Relaxed structures: Hf2Sn3S4Se6

Biaxial strain was applied to Hf2Sn3S4Se6 in the (0001) plane. Positive strain is tensile. Indices refer to the conventional cell of the ordered crystal (P3m1). The atoms and the rest of the lattice relaxed, so that the only stress is the imposed one.

Hf2Sn3S4Se6 (P3m1), relaxed in rev-vdW-DF2 (VASP):
{"group": "P3m1", "cell": {"a": 3.75, "c": 30.22}, "sites": [["Hf", "1a", 0, 0, 0.2053], ["Hf", "1a", 0, 0, 0.4019], ["S", "1b", "1/3", "2/3", 0.4479], ["S", "1b", "1/3", "2/3", 0.6502], ["S", "1c", "2/3", "1/3", 0.3559], ["S", "1c", "2/3", "1/3", 0.7431], ["Se", "1b", "1/3", "2/3", 0.0535], ["Se", "1b", "1/3", "2/3", 0.2574], ["Se", "1b", "1/3", "2/3", 0.8457], ["Se", "1c", "2/3", "1/3", 0.1532], ["Se", "1c", "2/3", "1/3", 0.5478], ["Se", "1c", "2/3", "1/3", 0.9453], ["Sn", "1a", 0, 0, 0.6016], ["Sn", "1a", 0, 0, 0.7917], ["Sn", "1a", 0, 0, 0.9994]]}

Hf2Sn3S4Se6 (P3m1), -1.5% biaxial strain in the (0001) plane, relaxed in r2SCAN+D3(BJ) (VASP):
{"group": "P3m1", "cell": {"a": 3.679, "c": 30.79}, "sites": [["Hf", "1a", 0, 0, 0.2055], ["Hf", "1a", 0, 0, 0.4017], ["S", "1b", "1/3", "2/3", 0.4474], ["S", "1b", "1/3", "2/3", 0.6479], ["S", "1c", "2/3", "1/3", 0.356], ["S", "1c", "2/3", "1/3", 0.7447], ["Se", "1b", "1/3", "2/3", 0.0529], ["Se", "1b", "1/3", "2/3", 0.2569], ["Se", "1b", "1/3", "2/3", 0.8447], ["Se", "1c", "2/3", "1/3", 0.1541], ["Se", "1c", "2/3", "1/3", 0.548], ["Se", "1c", "2/3", "1/3", 0.9476], ["Sn", "1a", 0, 0, 0.0002], ["Sn", "1a", 0, 0, 0.6004], ["Sn", "1a", 0, 0, 0.7921]]}

Hf2Sn3S4Se6 (P3m1), -1.5% biaxial strain in the (0001) plane, relaxed in rev-vdW-DF2 (VASP):
{"group": "P3m1", "cell": {"a": 3.694, "c": 30.534}, "sites": [["Hf", "1a", 0, 0, 0.2056], ["Hf", "1a", 0, 0, 0.4017], ["S", "1b", "1/3", "2/3", 0.4481], ["S", "1b", "1/3", "2/3", 0.6496], ["S", "1c", "2/3", "1/3", 0.3553], ["S", "1c", "2/3", "1/3", 0.7431], ["Se", "1b", "1/3", "2/3", 0.0541], ["Se", "1b", "1/3", "2/3", 0.2579], ["Se", "1b", "1/3", "2/3", 0.8458], ["Se", "1c", "2/3", "1/3", 0.1532], ["Se", "1c", "2/3", "1/3", 0.547], ["Se", "1c", "2/3", "1/3", 0.9458], ["Sn", "1a", 0, 0, 0.6009], ["Sn", "1a", 0, 0, 0.7919], ["Sn", "1a", 0, 0, 0]]}

Hf2Sn3S4Se6 (P3m1), -0.75% biaxial strain in the (0001) plane, relaxed in r2SCAN+D3(BJ) (VASP):
{"group": "P3m1", "cell": {"a": 3.707, "c": 30.656}, "sites": [["Hf", "1a", 0, 0, 0.2055], ["Hf", "1a", 0, 0, 0.4018], ["S", "1b", "1/3", "2/3", 0.4473], ["S", "1b", "1/3", "2/3", 0.648], ["S", "1c", "2/3", "1/3", 0.3563], ["S", "1c", "2/3", "1/3", 0.7447], ["Se", "1b", "1/3", "2/3", 0.0526], ["Se", "1b", "1/3", "2/3", 0.2567], ["Se", "1b", "1/3", "2/3", 0.8445], ["Se", "1c", "2/3", "1/3", 0.1542], ["Se", "1c", "2/3", "1/3", 0.5483], ["Se", "1c", "2/3", "1/3", 0.9475], ["Sn", "1a", 0, 0, 0.0001], ["Sn", "1a", 0, 0, 0.6006], ["Sn", "1a", 0, 0, 0.792]]}

Hf2Sn3S4Se6 (P3m1), -0.75% biaxial strain in the (0001) plane, relaxed in rev-vdW-DF2 (VASP):
{"group": "P3m1", "cell": {"a": 3.722, "c": 30.379}, "sites": [["Hf", "1a", 0, 0, 0.2055], ["Hf", "1a", 0, 0, 0.4018], ["S", "1b", "1/3", "2/3", 0.448], ["S", "1b", "1/3", "2/3", 0.6499], ["S", "1c", "2/3", "1/3", 0.3556], ["S", "1c", "2/3", "1/3", 0.7431], ["Se", "1b", "1/3", "2/3", 0.0538], ["Se", "1b", "1/3", "2/3", 0.2577], ["Se", "1b", "1/3", "2/3", 0.8457], ["Se", "1c", "2/3", "1/3", 0.1532], ["Se", "1c", "2/3", "1/3", 0.5474], ["Se", "1c", "2/3", "1/3", 0.9456], ["Sn", "1a", 0, 0, 0.6012], ["Sn", "1a", 0, 0, 0.7918], ["Sn", "1a", 0, 0, 0.9997]]}

Hf2Sn3S4Se6 (P3m1), +0.75% biaxial strain in the (0001) plane, relaxed in r2SCAN+D3(BJ) (VASP):
{"group": "P3m1", "cell": {"a": 3.763, "c": 30.364}, "sites": [["Hf", "1a", 0, 0, 0.2052], ["Hf", "1a", 0, 0, 0.402], ["S", "1b", "1/3", "2/3", 0.4471], ["S", "1b", "1/3", "2/3", 0.6485], ["S", "1c", "2/3", "1/3", 0.357], ["S", "1c", "2/3", "1/3", 0.7447], ["Se", "1b", "1/3", "2/3", 0.0521], ["Se", "1b", "1/3", "2/3", 0.2561], ["Se", "1b", "1/3", "2/3", 0.8442], ["Se", "1c", "2/3", "1/3", 0.1543], ["Se", "1c", "2/3", "1/3", 0.5491], ["Se", "1c", "2/3", "1/3", 0.947], ["Sn", "1a", 0, 0, 0.6013], ["Sn", "1a", 0, 0, 0.7919], ["Sn", "1a", 0, 0, 0.9996]]}

Hf2Sn3S4Se6 (P3m1), +0.75% biaxial strain in the (0001) plane, relaxed in rev-vdW-DF2 (VASP):
{"group": "P3m1", "cell": {"a": 3.778, "c": 30.055}, "sites": [["Hf", "1a", 0, 0, 0.2052], ["Hf", "1a", 0, 0, 0.4021], ["S", "1b", "1/3", "2/3", 0.4479], ["S", "1b", "1/3", "2/3", 0.6505], ["S", "1c", "2/3", "1/3", 0.3563], ["S", "1c", "2/3", "1/3", 0.7431], ["Se", "1b", "1/3", "2/3", 0.0532], ["Se", "1b", "1/3", "2/3", 0.2571], ["Se", "1b", "1/3", "2/3", 0.8456], ["Se", "1c", "2/3", "1/3", 0.1532], ["Se", "1c", "2/3", "1/3", 0.5481], ["Se", "1c", "2/3", "1/3", 0.945], ["Sn", "1a", 0, 0, 0.6019], ["Sn", "1a", 0, 0, 0.7917], ["Sn", "1a", 0, 0, 0.9991]]}

Hf2Sn3S4Se6 (P3m1), +1.5% biaxial strain in the (0001) plane, relaxed in r2SCAN+D3(BJ) (VASP):
{"group": "P3m1", "cell": {"a": 3.791, "c": 30.205}, "sites": [["Hf", "1a", 0, 0, 0.205], ["Hf", "1a", 0, 0, 0.4022], ["S", "1b", "1/3", "2/3", 0.447], ["S", "1b", "1/3", "2/3", 0.6488], ["S", "1c", "2/3", "1/3", 0.3574], ["S", "1c", "2/3", "1/3", 0.7447], ["Se", "1b", "1/3", "2/3", 0.0517], ["Se", "1b", "1/3", "2/3", 0.2558], ["Se", "1b", "1/3", "2/3", 0.8441], ["Se", "1c", "2/3", "1/3", 0.1542], ["Se", "1c", "2/3", "1/3", 0.5494], ["Se", "1c", "2/3", "1/3", 0.9468], ["Sn", "1a", 0, 0, 0.6017], ["Sn", "1a", 0, 0, 0.7919], ["Sn", "1a", 0, 0, 0.9992]]}

Hf2Sn3S4Se6 (P3m1), +1.5% biaxial strain in the (0001) plane, relaxed in rev-vdW-DF2 (VASP):
{"group": "P3m1", "cell": {"a": 3.806, "c": 29.862}, "sites": [["Hf", "1a", 0, 0, 0.205], ["Hf", "1a", 0, 0, 0.4024], ["S", "1b", "1/3", "2/3", 0.448], ["S", "1b", "1/3", "2/3", 0.6512], ["S", "1c", "2/3", "1/3", 0.3568], ["S", "1c", "2/3", "1/3", 0.7429], ["Se", "1b", "1/3", "2/3", 0.0527], ["Se", "1b", "1/3", "2/3", 0.2568], ["Se", "1b", "1/3", "2/3", 0.8455], ["Se", "1c", "2/3", "1/3", 0.153], ["Se", "1c", "2/3", "1/3", 0.5487], ["Se", "1c", "2/3", "1/3", 0.9444], ["Sn", "1a", 0, 0, 0.6026], ["Sn", "1a", 0, 0, 0.7916], ["Sn", "1a", 0, 0, 0.9986]]}

Hf2Sn3S4Se6 (P3m1), +1.5% biaxial strain in the (0001) plane, other dimensions held, relaxed in r2SCAN+D3(BJ) (VASP):
{"group": "P3m1", "cell": {"a": 3.791, "c": 30.509}, "sites": [["Hf", "1a", 0, 0, 0.2053], ["Hf", "1a", 0, 0, 0.4019], ["S", "1b", "1/3", "2/3", 0.4463], ["S", "1b", "1/3", "2/3", 0.648], ["S", "1c", "2/3", "1/3", 0.3574], ["S", "1c", "2/3", "1/3", 0.7451], ["Se", "1b", "1/3", "2/3", 0.0517], ["Se", "1b", "1/3", "2/3", 0.2556], ["Se", "1b", "1/3", "2/3", 0.8437], ["Se", "1c", "2/3", "1/3", 0.155], ["Se", "1c", "2/3", "1/3", 0.5495], ["Se", "1c", "2/3", "1/3", 0.9477], ["Sn", "1a", 0, 0, 0.6013], ["Sn", "1a", 0, 0, 0.7919], ["Sn", "1a", 0, 0, 0.9997]]}

Hf2Sn3S4Se6 (P3m1), +1.5% biaxial strain in the (0001) plane, other dimensions held, relaxed in rev-vdW-DF2 (VASP):
{"group": "P3m1", "cell": {"a": 3.806, "c": 30.219}, "sites": [["Hf", "1a", 0, 0, 0.2051], ["Hf", "1a", 0, 0, 0.4022], ["S", "1b", "1/3", "2/3", 0.4473], ["S", "1b", "1/3", "2/3", 0.6503], ["S", "1c", "2/3", "1/3", 0.3571], ["S", "1c", "2/3", "1/3", 0.7435], ["Se", "1b", "1/3", "2/3", 0.0525], ["Se", "1b", "1/3", "2/3", 0.2564], ["Se", "1b", "1/3", "2/3", 0.845], ["Se", "1c", "2/3", "1/3", 0.1537], ["Se", "1c", "2/3", "1/3", 0.5489], ["Se", "1c", "2/3", "1/3", 0.9452], ["Sn", "1a", 0, 0, 0.6022], ["Sn", "1a", 0, 0, 0.7916], ["Sn", "1a", 0, 0, 0.9989]]}
